Computed properties of Mg2HfZrRh2Ga2 (Fmm2)

This crystal was modelled from MgHfRhGa (F-43m) by replacing 50% of the Hf by Zr in an ordered pattern, then rearranging the Mg and Zr atoms into a pattern of space group Fmm2.

r2SCAN: meta-GGA DFT (VASP), gave the structure
HSE06: hybrid DFT (VASP), at the r2SCAN geometry
PET-MAD-S 1.6: machine-learned potential, relaxed for itself
BEEF-vdW: plane-wave DFT (VASP), relaxed for itself

Computing times, on virtual CPUs of a shared Intel Xeon server
Method | k-points | One run
r2SCAN (VASP) | 5×5×5 | not given
r2SCAN (GPAW) | 5×5×5 | 33 min on 8 CPUs
BEEF-vdW (VASP) | 5×5×5 | not given
r2SCAN+rVV10 (VASP) | 5×5×5 | not given
HSE06 (VASP) | 6×6×6 | not given
PET-MAD-S 1.6 | n/a | under 1 s on 1 CPU
One run is the wall time to compute the 16-atom cell from scratch, at fixed geometry with those k-points, plus any analysis of its bands, orbitals and charges, which differs between methods. HSE06 (VASP) takes its exact exchange from every second k-point along each axis.

HSE06 tends to make a metal's bands too wide and its moments too large, so a GGA is often nearer to measurement. BEEF-vdW is a GGA with nonlocal correlation for dispersion forces, fitted with surface chemistry in mind. The density of states is a broadened average over interpolated bands, and can be 20% or more from the value at the Fermi level itself.

Method | Formation energy (eV/atom) | Volume per atom (Å³) | Bulk modulus (GPa) | Density of states within 0.4 eV of E_F (states/eV per atom)
r2SCAN | −0.560 | 17.35 | n/a | 0.44
HSE06 | n/a | n/a | n/a | 0.35
PET-MAD-S 1.6 | −0.551 | 17.31 | 94 | n/a
BEEF-vdW | −0.509 | 17.88 | n/a | 0.51

It has no band gap in r2SCAN. It has none in HSE06 either.

At 0 K, PET-MAD-S 1.6 finds no imaginary vibration in a supercell of 64 atoms. In r2SCAN another ordering, of space group P-4m2, lies 30 meV/atom lower.

Orthorhombic, Fmm2 (No. 42), with a = 9.237 Å, b = 9.323 Å, c = 12.892 Å
Mg 4a (0, 0, 0.0066), 8b (1/4, 1/4, 0.2498), 4a (0, 0, 0.2488)
Zr 4a (0, 0, 0.4928), 4a (0, 0, 0.7509)
Ga 8d (0.247, 0, 0.1274), 8c (0, 0.257, 0.3726)
Rh 8d (0.251, 0, 0.3880), 8c (0, 0.271, 0.1131)
Hf 8b (1/4, 1/4, 0.4996)